Relaxed structures: PbSiGe2

Biaxial strain was applied to PbSiGe2 in the (001) plane. Positive strain is tensile. The atoms and the rest of the lattice relaxed, so that the only stress is the imposed one.

PbSiGe2 (P-4m2), relaxed in rev-vdW-DF2 (VASP):
{"group": "P-4m2", "cell": {"a": 4.196, "c": 6.127}, "sites": [["Ge", "2g", 0, 0.5, 0.2832], ["Pb", "1a", 0, 0, 0], ["Si", "1c", 0.5, 0.5, 0.5]]}

PbSiGe2 (P-4m2), -1% biaxial strain in the (001) plane, relaxed in r2SCAN (VASP):
{"group": "P-4m2", "cell": {"a": 4.113, "c": 6.069}, "sites": [["Ge", "2g", 0, 0.5, 0.2822], ["Pb", "1a", 0, 0, 0], ["Si", "1c", 0.5, 0.5, 0.5]]}

PbSiGe2 (P-4m2), -1% biaxial strain in the (001) plane, relaxed in PBEsol (GPAW):
{"group": "P-4m2", "cell": {"a": 4.11, "c": 6.063}, "sites": [["Ge", "2g", 0, 0.5, 0.2813], ["Pb", "1a", 0, 0, 0], ["Si", "1c", 0.5, 0.5, 0.5]]}

PbSiGe2 (P-4m2), -1% biaxial strain in the (001) plane, relaxed in rev-vdW-DF2 (VASP):
{"group": "P-4m2", "cell": {"a": 4.154, "c": 6.185}, "sites": [["Ge", "2g", 0, 0.5, 0.2833], ["Pb", "1a", 0, 0, 0], ["Si", "1c", 0.5, 0.5, 0.5]]}

PbSiGe2 (P-4m2), -1% biaxial strain in the (001) plane, relaxed in LDA (CP2K):
{"group": "P-4m2", "cell": {"a": 4.049, "c": 5.906}, "sites": [["Ge", "2g", 0, 0.5, 0.2781], ["Pb", "1a", 0, 0, 0], ["Si", "1c", 0.5, 0.5, 0.5]]}

PbSiGe2 (P-4m2), -0.5% biaxial strain in the (001) plane, relaxed in r2SCAN (VASP):
{"group": "P-4m2", "cell": {"a": 4.134, "c": 6.043}, "sites": [["Ge", "2g", 0, 0.5, 0.2821], ["Pb", "1a", 0, 0, 0], ["Si", "1c", 0.5, 0.5, 0.5]]}

PbSiGe2 (P-4m2), -0.5% biaxial strain in the (001) plane, relaxed in PBEsol (GPAW):
{"group": "P-4m2", "cell": {"a": 4.131, "c": 6.034}, "sites": [["Ge", "2g", 0, 0.5, 0.2813], ["Pb", "1a", 0, 0, 0], ["Si", "1c", 0.5, 0.5, 0.5]]}

PbSiGe2 (P-4m2), -0.5% biaxial strain in the (001) plane, relaxed in rev-vdW-DF2 (VASP):
{"group": "P-4m2", "cell": {"a": 4.175, "c": 6.156}, "sites": [["Ge", "2g", 0, 0.5, 0.2832], ["Pb", "1a", 0, 0, 0], ["Si", "1c", 0.5, 0.5, 0.5]]}

PbSiGe2 (P-4m2), -0.5% biaxial strain in the (001) plane, relaxed in LDA (CP2K):
{"group": "P-4m2", "cell": {"a": 4.069, "c": 5.882}, "sites": [["Ge", "2g", 0, 0.5, 0.278], ["Pb", "1a", 0, 0, 0], ["Si", "1c", 0.5, 0.5, 0.5]]}

PbSiGe2 (P-4m2), +0.5% biaxial strain in the (001) plane, relaxed in r2SCAN (VASP):
{"group": "P-4m2", "cell": {"a": 4.175, "c": 5.993}, "sites": [["Ge", "2g", 0, 0.5, 0.282], ["Pb", "1a", 0, 0, 0], ["Si", "1c", 0.5, 0.5, 0.5]]}

PbSiGe2 (P-4m2), +0.5% biaxial strain in the (001) plane, relaxed in PBEsol (GPAW):
{"group": "P-4m2", "cell": {"a": 4.173, "c": 5.976}, "sites": [["Ge", "2g", 0, 0.5, 0.2812], ["Pb", "1a", 0, 0, 0], ["Si", "1c", 0.5, 0.5, 0.5]]}

PbSiGe2 (P-4m2), +0.5% biaxial strain in the (001) plane, relaxed in rev-vdW-DF2 (VASP):
{"group": "P-4m2", "cell": {"a": 4.217, "c": 6.099}, "sites": [["Ge", "2g", 0, 0.5, 0.2831], ["Pb", "1a", 0, 0, 0], ["Si", "1c", 0.5, 0.5, 0.5]]}

PbSiGe2 (P-4m2), +0.5% biaxial strain in the (001) plane, relaxed in LDA (CP2K):
{"group": "P-4m2", "cell": {"a": 4.11, "c": 5.831}, "sites": [["Ge", "2g", 0, 0.5, 0.278], ["Pb", "1a", 0, 0, 0], ["Si", "1c", 0.5, 0.5, 0.5]]}

PbSiGe2 (P-4m2), +1% biaxial strain in the (001) plane, relaxed in r2SCAN (VASP):
{"group": "P-4m2", "cell": {"a": 4.196, "c": 5.967}, "sites": [["Ge", "2g", 0, 0.5, 0.2819], ["Pb", "1a", 0, 0, 0], ["Si", "1c", 0.5, 0.5, 0.5]]}

PbSiGe2 (P-4m2), +1% biaxial strain in the (001) plane, relaxed in PBEsol (GPAW):
{"group": "P-4m2", "cell": {"a": 4.193, "c": 5.947}, "sites": [["Ge", "2g", 0, 0.5, 0.2812], ["Pb", "1a", 0, 0, 0], ["Si", "1c", 0.5, 0.5, 0.5]]}

PbSiGe2 (P-4m2), +1% biaxial strain in the (001) plane, relaxed in rev-vdW-DF2 (VASP):
{"group": "P-4m2", "cell": {"a": 4.238, "c": 6.069}, "sites": [["Ge", "2g", 0, 0.5, 0.2831], ["Pb", "1a", 0, 0, 0], ["Si", "1c", 0.5, 0.5, 0.5]]}

PbSiGe2 (P-4m2), +1% biaxial strain in the (001) plane, relaxed in LDA (CP2K):
{"group": "P-4m2", "cell": {"a": 4.131, "c": 5.806}, "sites": [["Ge", "2g", 0, 0.5, 0.278], ["Pb", "1a", 0, 0, 0], ["Si", "1c", 0.5, 0.5, 0.5]]}

PbSiGe2 (P-4m2), +1% biaxial strain in the (001) plane, other dimensions held, relaxed in r2SCAN (VASP):
{"group": "P-4m2", "cell": {"a": 4.196, "c": 6.018}, "sites": [["Ge", "2g", 0, 0.5, 0.2818], ["Pb", "1a", 0, 0, 0], ["Si", "1c", 0.5, 0.5, 0.5]]}

PbSiGe2 (P-4m2), +1% biaxial strain in the (001) plane, other dimensions held, relaxed in PBEsol (GPAW):
{"group": "P-4m2", "cell": {"a": 4.193, "c": 6.005}, "sites": [["Ge", "2g", 0, 0.5, 0.2811], ["Pb", "1a", 0, 0, 0], ["Si", "1c", 0.5, 0.5, 0.5]]}

PbSiGe2 (P-4m2), +1% biaxial strain in the (001) plane, other dimensions held, relaxed in rev-vdW-DF2 (VASP):
{"group": "P-4m2", "cell": {"a": 4.238, "c": 6.128}, "sites": [["Ge", "2g", 0, 0.5, 0.283], ["Pb", "1a", 0, 0, 0], ["Si", "1c", 0.5, 0.5, 0.5]]}

PbSiGe2 (P-4m2), +1% biaxial strain in the (001) plane, other dimensions held, relaxed in LDA (CP2K):
{"group": "P-4m2", "cell": {"a": 4.131, "c": 5.857}, "sites": [["Ge", "2g", 0, 0.5, 0.2779], ["Pb", "1a", 0, 0, 0], ["Si", "1c", 0.5, 0.5, 0.5]]}
